Relaxed structures: K2ThSnSeS3

In K2ThSnSeS3, every Sn atom was replaced by Ge or Pb. Each began in the structure of K2ThSnSeS3, and the atoms and the lattice relaxed within its symmetry.

K2ThSnSeS3 (Pm), relaxed in rev-vdW-DF2 (VASP):
{"group": "Pm", "cell": {"a": 7.395, "b": 4.248, "c": 7.655, "beta": 108.27}, "sites": [["K", "1a", 0.0069, 0, 0.0017], ["K", "1b", 0.4931, 0.5, 0.989], ["S", "1a", 0.2211, 0, 0.7093], ["S", "1b", 0.2498, 0.5, 0.2982], ["S", "1b", 0.759, 0.5, 0.7111], ["Se", "1a", 0.7633, 0, 0.2805], ["Sn", "1a", 0.5019, 0, 0.5039], ["Th", "1b", 0.0049, 0.5, 0.5064]]}

K2ThGeSeS3 (Pm), unstable to distortion according to a learned potential, relaxed in PBEsol (our DFT code):
{"group": "Pm", "cell": {"a": 7.088, "b": 4.153, "c": 7.619, "beta": 107.78}, "sites": [["Ge", "1a", 0.502, 0, 0.5016], ["K", "1a", 0.0052, 0, 0.0014], ["K", "1b", 0.4938, 0.5, 0.9897], ["S", "1a", 0.2322, 0, 0.7063], ["S", "1b", 0.268, 0.5, 0.3078], ["S", "1b", 0.7394, 0.5, 0.6994], ["Se", "1a", 0.7531, 0, 0.2867], ["Th", "1b", 0.0063, 0.5, 0.5072]]}

K2ThPbSeS3 (Pm), relaxed in PBEsol (our DFT code):
{"group": "Pm", "cell": {"a": 7.382, "b": 4.25, "c": 7.678, "beta": 108.46}, "sites": [["K", "1a", 0.0067, 0, 0.0012], ["K", "1b", 0.4945, 0.5, 0.9906], ["Pb", "1a", 0.5014, 0, 0.5037], ["S", "1a", 0.2173, 0, 0.7084], ["S", "1b", 0.2433, 0.5, 0.2965], ["S", "1b", 0.7635, 0.5, 0.7122], ["Se", "1a", 0.7685, 0, 0.281], ["Th", "1b", 0.0048, 0.5, 0.5064]]}

K2ThPbSeS3 (Pm), relaxed in rev-vdW-DF2 (VASP):
{"group": "Pm", "cell": {"a": 7.422, "b": 4.274, "c": 7.706, "beta": 108.43}, "sites": [["K", "1a", 0.0072, 0, 0.0013], ["K", "1b", 0.4934, 0.5, 0.9903], ["Pb", "1a", 0.5015, 0, 0.5041], ["S", "1a", 0.2182, 0, 0.7105], ["S", "1b", 0.2425, 0.5, 0.294], ["S", "1b", 0.7646, 0.5, 0.7149], ["Se", "1a", 0.7677, 0, 0.2787], ["Th", "1b", 0.0048, 0.5, 0.5063]]}

K2ThGeSeS3 (Pm), held on the lattice of K2ThSnSeS3, relaxed in r2SCAN (our DFT code):
{"group": "Pm", "cell": {"a": 7.425, "b": 4.267, "c": 7.711, "beta": 108.28}, "sites": [["Ge", "1a", 0.5354, 0, 0.5029], ["K", "1a", 0.0007, 0, 0.0041], ["K", "1b", 0.4851, 0.5, 0.9925], ["S", "1a", 0.2154, 0, 0.7135], ["S", "1b", 0.2512, 0.5, 0.3002], ["S", "1b", 0.7389, 0.5, 0.6889], ["Se", "1a", 0.7559, 0, 0.2903], ["Th", "1b", 0.0172, 0.5, 0.5076]]}

K2ThGeSeS3 (Pm), held on the lattice of K2ThSnSeS3, relaxed in PBEsol (our DFT code):
{"group": "Pm", "cell": {"a": 7.354, "b": 4.22, "c": 7.621, "beta": 108.27}, "sites": [["Ge", "1a", 0.5083, 0, 0.499], ["K", "1a", 0.005, 0, 0.003], ["K", "1b", 0.4936, 0.5, 0.9867], ["S", "1a", 0.2232, 0, 0.7052], ["S", "1b", 0.2662, 0.5, 0.3135], ["S", "1b", 0.7422, 0.5, 0.6943], ["Se", "1a", 0.7543, 0, 0.2899], ["Th", "1b", 0.0072, 0.5, 0.5083]]}
